Relaxed structures: GeSi2N4

In GeSi2N4, a fraction x of the Ge atoms was replaced by Zr. Every composition used one cell of 14 atoms with 2 of these sites, and the atoms and the lattice relaxed.

GeSi2N4 (Fd-3m), relaxed in PBEsol (VASP):
{"group": "Fd-3m", "origin": 2, "cell": {"a": 7.896}, "sites": [["Ge", "8a", 0.125, 0.125, 0.125], ["N", "32e", 0.0114, 0.0114, 0.7386], ["Si", "16d", 0, 0, 0.5]]}

GeSi2N4 (Fd-3m), relaxed in SCAN (VASP):
{"group": "Fd-3m", "origin": 2, "cell": {"a": 7.882}, "sites": [["Ge", "8a", 0.125, 0.125, 0.125], ["N", "32e", 0.0116, 0.0116, 0.7384], ["Si", "16d", 0, 0, 0.5]]}

ZrGeSi4N8 (F-43m), relaxed in SCAN (VASP):
{"group": "F-43m", "cell": {"a": 8.076}, "sites": [["Ge", "4b", 0, 0, 0.5], ["N", "16e", 0.1076, 0.1076, 0.1076], ["N", "16e", 0.1369, 0.1369, 0.6369], ["Si", "16e", 0.123, 0.123, 0.877], ["Zr", "4c", 0.25, 0.25, 0.25]]}

ZrSi2N4 (Fd-3m), relaxed in PBEsol (VASP):
{"group": "Fd-3m", "origin": 2, "cell": {"a": 8.239}, "sites": [["N", "32e", 0.017, 0.017, 0.733], ["Si", "16d", 0, 0, 0.5], ["Zr", "8a", 0.125, 0.125, 0.125]]}

ZrSi2N4 (Fd-3m), relaxed in SCAN (VASP):
{"group": "Fd-3m", "origin": 2, "cell": {"a": 8.235}, "sites": [["N", "32e", 0.0172, 0.0172, 0.7328], ["Si", "16d", 0, 0, 0.5], ["Zr", "8a", 0.125, 0.125, 0.125]]}
